Relaxed structures: Sc2ZrPd3

Films of Sc2ZrPd3 with (110) faces were cut to different thicknesses. Each has the bulk's composition, and bare surfaces. The in-plane lattice was held at the bulk's, and all atoms relaxed.

The (110) surface of Sc2ZrPd3 (P4/mmm), 4.6 Å film, relaxed in r2SCAN:
12
Lattice="10.2143 0 0 0 4.5992 0 0 0 15.2788" pbc="T T F"
Zr 0 2.3 6.431
Sc 3.417 2.3 6.46
Sc 6.797 2.3 6.46
Pd 1.644 0 6.747
Pd 5.107 0 6.743
Pd 8.57 0 6.747
Pd 1.644 2.3 8.532
Pd 5.107 2.3 8.535
Pd 8.57 2.3 8.532
Zr 0 0 8.848
Sc 3.417 0 8.819
Sc 6.797 0 8.819

The (110) surface of Sc2ZrPd3 (P4/mmm), 4.6 Å film, relaxed in PBEsol:
12
Lattice="10.1253 0 0 0 4.5583 0 0 0 15.2788" pbc="T T F"
Zr 0 2.279 6.433
Sc 3.389 2.279 6.457
Sc 6.737 2.279 6.457
Pd 1.635 0 6.757
Pd 5.063 0 6.753
Pd 8.49 0 6.757
Pd 1.635 2.279 8.521
Pd 5.063 2.279 8.525
Pd 8.49 2.279 8.521
Zr 0 0 8.846
Sc 3.389 0 8.822
Sc 6.737 0 8.822

The (110) surface of Sc2ZrPd3 (P4/mmm), 6.8 Å film, relaxed in r2SCAN:
18
Lattice="10.2143 0 0 0 4.5992 0 0 0 17.5577" pbc="T T F"
Zr 0 2.3 6.376
Sc 3.423 2.3 6.44
Sc 6.792 2.3 6.44
Pd 1.672 0 6.683
Pd 5.107 0 6.71
Pd 8.542 0 6.683
Zr 0 0 8.779
Sc 3.425 0 8.779
Sc 6.789 0 8.779
Pd 1.539 2.3 8.779
Pd 5.107 2.3 8.779
Pd 8.676 2.3 8.779
Pd 5.107 0 10.848
Pd 1.672 0 10.875
Pd 8.542 0 10.875
Sc 3.423 2.3 11.118
Sc 6.792 2.3 11.118
Zr 0 2.3 11.182

The (110) surface of Sc2ZrPd3 (P4/mmm), 6.8 Å film, relaxed in PBEsol:
18
Lattice="10.1253 0 0 0 4.5583 0 0 0 17.5577" pbc="T T F"
Zr 0 2.279 6.398
Sc 3.394 2.279 6.454
Sc 6.732 2.279 6.454
Pd 1.661 0 6.693
Pd 5.063 0 6.72
Pd 8.464 0 6.693
Zr 0 0 8.779
Sc 3.395 0 8.779
Sc 6.731 0 8.779
Pd 1.535 2.279 8.779
Pd 5.063 2.279 8.779
Pd 8.59 2.279 8.779
Pd 5.063 0 10.838
Pd 1.661 0 10.865
Pd 8.464 0 10.865
Sc 3.394 2.279 11.103
Sc 6.732 2.279 11.103
Zr 0 2.279 11.16

The (110) surface of Sc2ZrPd3 (P4/mmm), 9.1 Å film, relaxed in r2SCAN:
24
Lattice="10.2143 0 0 0 4.5992 0 0 0 19.8365" pbc="T T F"
Sc 3.413 2.3 6.349
Sc 6.801 2.3 6.349
Pd 5.107 0 6.599
Pd 1.728 0 6.734
Pd 8.487 0 6.734
Zr 0 2.3 6.753
Sc 3.484 0 8.75
Sc 6.73 0 8.75
Pd 1.977 2.3 8.735
Pd 5.107 2.3 8.663
Pd 8.237 2.3 8.735
Zr 0 0 8.943
Zr 0 2.3 10.893
Pd 1.977 0 11.102
Pd 8.237 0 11.102
Sc 3.484 2.3 11.087
Sc 6.73 2.3 11.087
Pd 5.107 0 11.173
Zr 0 0 13.084
Pd 1.728 2.3 13.102
Pd 8.487 2.3 13.102
Pd 5.107 2.3 13.237
Sc 3.413 0 13.488
Sc 6.801 0 13.488

The (110) surface of Sc2ZrPd3 (P4/mmm), 9.1 Å film, relaxed in PBEsol:
24
Lattice="10.1253 0 0 0 4.5583 0 0 0 19.8365" pbc="T T F"
Sc 3.378 2.279 6.366
Sc 6.747 2.279 6.366
Pd 5.063 0 6.62
Pd 1.727 0 6.756
Pd 8.398 0 6.756
Zr 0 2.279 6.825
Pd 5.063 2.279 8.656
Sc 3.457 0 8.764
Sc 6.669 0 8.764
Pd 1.975 2.279 8.751
Pd 8.151 2.279 8.751
Zr 0 0 8.976
Zr 0 2.279 10.86
Pd 1.975 0 11.085
Pd 8.151 0 11.085
Sc 3.457 2.279 11.073
Sc 6.669 2.279 11.073
Pd 5.063 0 11.181
Zr 0 0 13.012
Pd 1.727 2.279 13.081
Pd 8.398 2.279 13.081
Pd 5.063 2.279 13.217
Sc 3.378 0 13.471
Sc 6.747 0 13.471
